Crystal record: Fe4NiAl3 (Cmmm)

This crystal was modelled from Fe5Al3 (Cmmm) by replacing 20% of the Fe by Ni in an ordered pattern.

We optimised the atoms and lattice with plane-wave PBEsol in VASP, keeping the symmetry. We then ran the hybrid HSE06 (our DFT code) on the result.

Computing times, on virtual CPUs of a shared AMD EPYC server
Method | k-points | One run
PBEsol (VASP) | 8×8×9 | not given
MS-PBEl (VASP) | 8×8×9 | not given
HSE06 (our DFT code) | 7×7×7 | 74 s on 8 CPUs
HISS (our DFT code) | 7×7×7 | 73 s on 8 CPUs
PBEsol+DMFT (w2dynamics) | 8×8×8 | not given
One run is the wall time to compute the 8-atom cell from scratch, at fixed geometry with those k-points, plus any analysis of its bands, orbitals and charges, which differs between methods. DMFT's k-points and times are for primitive cells, which can have fewer atoms, and one run covers its bands and all the iterations of its loop.

The anisotropy is the energy with the spins across an axis, as a mean over such directions, less that with them along it. Here that axis is the orthorhombic axis of 7.98 Å. It is the spin-orbit part alone, with no dipolar or shape energy, for a perfectly ordered crystal at 0 K, from the magnetic force theorem on a finer k-mesh than the one listed (in the first method, 14×14×16). In tests on 17 metals, PBEsol gave the measured sign for 16, but came within a factor of two for only 10. HSE06 tends to make a metal's bands too wide and its moments too large, so a GGA is often nearer to measurement. Bulk Fe4NiAl3 was computed with parallel spins. At its relaxed geometry under PBEsol, the lower of two antiparallel starts ends within 15 meV per magnetic atom, so the true order is left open.

The crystal is orthorhombic (Cmmm). Its primitive cell in extended XYZ format, in Å:
8
Lattice="0 -3.9903 -2.8002 0 3.9903 -2.8002 3.9819 0 0" pbc="T T T"
Al 0 0 -2.8
Al 1.991 -1.975 -2.8
Al 1.991 1.975 -2.8
Ni 0 0 0
Fe 0 1.995 -1.4
Fe 0 -1.995 -1.4
Fe 1.991 0 -1.332
Fe 1.991 0 -4.269

At 0 K, LDA in our DFT code finds no imaginary vibration at the zone centre, though the machine-learned potential PET-OMat-S finds a vibration that is very soft or unstable.

Property | Method and value
Formation energy (eV/atom) | PBEsol gives −0.215
Spin moment per atom (μB) | PBEsol gives 0.16, HSE06 gives 1.28
Volume per atom (Å³) | PBEsol gives 11.12
Magnetocrystalline anisotropy (positive for an easy axis), in meV/atom | PBEsol gives −0.004

It has no band gap in PBEsol, and the states at the Fermi level are mainly Fe d. It has none in HSE06 or HISS either. The force field EAM disagrees on the volume per atom, giving 12.96 Å³. r2SCAN in our DFT code has no result, as it relaxes the crystal to another structure. Dynamical mean-field theory (PBEsol+DMFT in w2dynamics; U = 6.6 eV and J = 0.82 eV on Fe d; U = 8.5 eV and J = 0.93 eV on Ni d) describes the paramagnet at 600 K. Such results depend on U and J. The paramagnet is a Fermi liquid. It has a mass enhancement of 1.8 and no large unscreened d moment.